Relaxed structures: LaPdAgSn2

One point defect at a time was put into LaPdAgSn2: Pd vacancy; Sn vacancy (4-fold site); H interstitial. The perfect cell has 30 atoms. Its lattice was held, and the atoms relaxed.

LaPdAgSn2 (P4/nmm), relaxed in PBEsol:
{"group": "P4/nmm", "origin": 2, "cell": {"a": 4.561, "c": 10.984}, "sites": [["Ag", "2a", 0.25, 0.75, 0], ["La", "2c", 0.25, 0.25, 0.7477], ["Pd", "2c", 0.25, 0.25, 0.3764], ["Sn", "2b", 0.25, 0.75, 0.5], ["Sn", "2c", 0.25, 0.25, 0.1417]]}

A neutral Pd vacancy in LaPdAgSn2 (P4/nmm), 30-atom cell, relaxed in r2SCAN:
{"group": "Cmm2", "cell": {"a": 6.502, "b": 19.507, "c": 11.139}, "sites": [["Ag", "4c", 0.25, 0.25, 0.0018], ["Ag", "8f", 0.2399, 0.079, 0.9949], ["La", "2a", 0, 0, 0.2496], ["La", "2b", 0, 0.5, 0.7462], ["La", "4e", 0, 0.169, 0.7477], ["La", "4e", 0, 0.3332, 0.2533], ["Pd", "2b", 0, 0.5, 0.3821], ["Pd", "4e", 0, 0.1631, 0.378], ["Pd", "4e", 0, 0.3335, 0.622], ["Sn", "2a", 0, 0, 0.8262], ["Sn", "2b", 0, 0.5, 0.1443], ["Sn", "4c", 0.25, 0.25, 0.4965], ["Sn", "4e", 0, 0.1655, 0.1427], ["Sn", "4e", 0, 0.3342, 0.8596], ["Sn", "8f", 0.239, 0.0797, 0.5114]]}

A neutral Pd vacancy in LaPdAgSn2 (P4/nmm), 30-atom cell, relaxed in PBEsol:
{"group": "Cmm2", "cell": {"a": 6.451, "b": 19.352, "c": 10.984}, "sites": [["Ag", "4c", 0.25, 0.25, 0.0022], ["Ag", "8f", 0.236, 0.0779, 0.993], ["La", "2a", 0, 0, 0.2506], ["La", "2b", 0, 0.5, 0.7471], ["La", "4e", 0, 0.1702, 0.7483], ["La", "4e", 0, 0.3331, 0.254], ["Pd", "2b", 0, 0.5, 0.3817], ["Pd", "4e", 0, 0.1623, 0.3782], ["Pd", "4e", 0, 0.3333, 0.6231], ["Sn", "2a", 0, 0, 0.8172], ["Sn", "2b", 0, 0.5, 0.1421], ["Sn", "4c", 0.25, 0.25, 0.4962], ["Sn", "4e", 0, 0.1651, 0.1415], ["Sn", "4e", 0, 0.3352, 0.8618], ["Sn", "8f", 0.2386, 0.0793, 0.5139]]}

A neutral Sn vacancy (4-fold site) in LaPdAgSn2 (P4/nmm), 30-atom cell, relaxed in r2SCAN:
{"group": "C222", "cell": {"a": 6.502, "b": 19.507, "c": 11.139}, "sites": [["Ag", "2a", 0, 0, 0], ["Ag", "2b", 0, 0.5, 0], ["Ag", "4g", 0, 0.1661, 0], ["Ag", "4g", 0, 0.3346, 0], ["La", "4k", 0.25, 0.25, 0.2535], ["La", "8l", 0.2499, 0.4172, 0.7433], ["Pd", "4k", 0.25, 0.25, 0.6213], ["Pd", "8l", 0.2483, 0.0812, 0.3789], ["Sn", "2c", 0, 0.5, 0.5], ["Sn", "4h", 0, 0.1625, 0.5], ["Sn", "4h", 0, 0.3326, 0.5], ["Sn", "4k", 0.25, 0.25, 0.8557], ["Sn", "8l", 0.2489, 0.0827, 0.1454]]}

A neutral Sn vacancy (4-fold site) in LaPdAgSn2 (P4/nmm), 30-atom cell, relaxed in PBEsol:
{"group": "C222", "cell": {"a": 6.451, "b": 19.352, "c": 10.984}, "sites": [["Ag", "2a", 0, 0, 0], ["Ag", "2b", 0, 0.5, 0], ["Ag", "4g", 0, 0.166, 0], ["Ag", "4g", 0, 0.3347, 0], ["La", "4k", 0.25, 0.25, 0.2545], ["La", "8l", 0.25, 0.4173, 0.7436], ["Pd", "4k", 0.25, 0.25, 0.6213], ["Pd", "8l", 0.2419, 0.0792, 0.3798], ["Sn", "2c", 0, 0.5, 0.5], ["Sn", "4h", 0, 0.1632, 0.5], ["Sn", "4h", 0, 0.3341, 0.5], ["Sn", "4k", 0.25, 0.25, 0.8568], ["Sn", "8l", 0.2491, 0.0829, 0.1448]]}

A neutral H interstitial in LaPdAgSn2 (P4/nmm), 30-atom cell, relaxed in r2SCAN:
31
Lattice="4.5979 4.5979 0 -9.1958 4.5979 0 0 0 11.1391" pbc="T T T"
Ag -0.048 0.072 0.005
Ag 2.311 2.375 0.015
Ag -4.673 4.72 0.005
Sn -4.493 2.368 1.45
Sn 0.016 2.358 1.615
Sn -4.59 6.992 1.62
La -6.899 4.673 2.808
La -2.304 4.682 2.779
La 2.291 4.663 2.809
H -1.465 6.976 3.079
Pd -4.708 2.364 4.113
Pd -0.062 2.368 4.212
Pd -4.598 6.983 4.235
Sn -2.395 2.359 5.514
Sn 2.26 2.39 5.544
Sn -4.631 4.66 5.543
Sn -0.029 0.083 5.586
Sn -0.049 4.675 5.559
Sn -2.352 6.968 5.702
Pd -2.346 4.615 6.939
Pd -6.91 4.717 6.946
Pd 2.253 4.684 6.927
La -4.631 2.367 8.348
La -0.045 2.38 8.285
La -4.665 6.97 8.332
Sn -6.963 4.678 9.545
Sn -2.367 4.682 9.543
Sn 2.248 4.654 9.535
Ag -2.162 2.363 11.057
Ag -0.059 4.626 11.122
Ag -2.304 6.976 11.12

A neutral H interstitial in LaPdAgSn2 (P4/nmm), 30-atom cell, relaxed in PBEsol:
31
Lattice="4.5612 4.5612 0 -9.1224 4.5612 0 0 0 10.9835" pbc="T T T"
Ag 2.302 2.356 0.006
Ag -4.628 4.675 0.004
Sn -4.46 2.346 1.437
Sn 0.023 2.341 1.567
Sn -4.545 6.935 1.58
La -2.285 4.639 2.731
La -6.84 4.639 2.758
La 2.275 4.628 2.759
H -1.56 6.918 3.131
Pd -4.679 2.342 4.059
Pd -0.053 2.349 4.138
Pd -4.554 6.931 4.167
Sn -2.369 2.337 5.422
Sn -0.022 0.086 5.505
Sn 2.248 2.375 5.457
Sn -4.589 4.624 5.457
Sn -0.045 4.633 5.48
Sn -2.333 6.912 5.635
Pd -2.325 4.569 6.845
Pd 2.241 4.648 6.831
Pd -6.847 4.687 6.853
La -4.586 2.35 8.217
La -0.041 2.36 8.169
La -4.627 6.914 8.211
Sn -6.904 4.636 9.426
Sn -2.345 4.65 9.421
Sn 2.232 4.62 9.411
Ag -2.164 2.348 10.91
Ag -0.049 0.071 10.982
Ag -0.056 4.595 10.961
Ag -2.273 6.921 10.973
